Relaxed structures: TaNbC2

Biaxial strain was applied to TaNbC2 in the (0001) plane. Positive strain is tensile. The atoms and the rest of the lattice relaxed, so that the only stress is the imposed one.

TaNbC2 (P-6), relaxed in LDA (VASP):
{"group": "P-6", "cell": {"a": 5.229, "c": 5.966}, "sites": [["C", "6l", 0.0725, 0.3334, 0.2475], ["Nb", "1a", 0, 0, 0], ["Nb", "1b", 0, 0, 0.5], ["Nb", "1d", "1/3", "2/3", 0.5], ["Ta", "1c", "1/3", "2/3", 0], ["Ta", "2i", "2/3", "1/3", 0.2646]]}

TaNbC2 (P-6), -1.5% biaxial strain in the (0001) plane, relaxed in LDA (VASP):
{"group": "P-6", "cell": {"a": 5.151, "c": 6.037}, "sites": [["C", "6l", 0.0795, 0.3333, 0.2495], ["Nb", "1a", 0, 0, 0], ["Nb", "1b", 0, 0, 0.5], ["Nb", "1d", "1/3", "2/3", 0.5], ["Ta", "1c", "1/3", "2/3", 0], ["Ta", "2i", "2/3", "1/3", 0.2526]]}

TaNbC2 (P-6), +1.5% biaxial strain in the (0001) plane, relaxed in LDA (VASP):
{"group": "P-6", "cell": {"a": 5.308, "c": 5.887}, "sites": [["C", "6l", 0.0665, 0.3334, 0.2471], ["Nb", "1a", 0, 0, 0], ["Nb", "1b", 0, 0, 0.5], ["Nb", "1d", "1/3", "2/3", 0.5], ["Ta", "1c", "1/3", "2/3", 0], ["Ta", "2i", "2/3", "1/3", 0.2645]]}

TaNbC2 (P-6), +3% biaxial strain in the (0001) plane, relaxed in LDA (VASP):
{"group": "P-6", "cell": {"a": 5.386, "c": 5.821}, "sites": [["C", "6l", 0.062, 0.3335, 0.2468], ["Nb", "1a", 0, 0, 0], ["Nb", "1b", 0, 0, 0.5], ["Nb", "1d", "1/3", "2/3", 0.5], ["Ta", "1c", "1/3", "2/3", 0], ["Ta", "2i", "2/3", "1/3", 0.2639]]}

TaNbC2 (P-6), +3% biaxial strain in the (0001) plane, other dimensions held, relaxed in LDA (VASP):
{"group": "P-6", "cell": {"a": 5.386, "c": 5.966}, "sites": [["C", "6l", 0.0638, 0.3336, 0.2461], ["Nb", "1a", 0, 0, 0], ["Nb", "1b", 0, 0, 0.5], ["Nb", "1d", "1/3", "2/3", 0.5], ["Ta", "1c", "1/3", "2/3", 0], ["Ta", "2i", "2/3", "1/3", 0.2682]]}
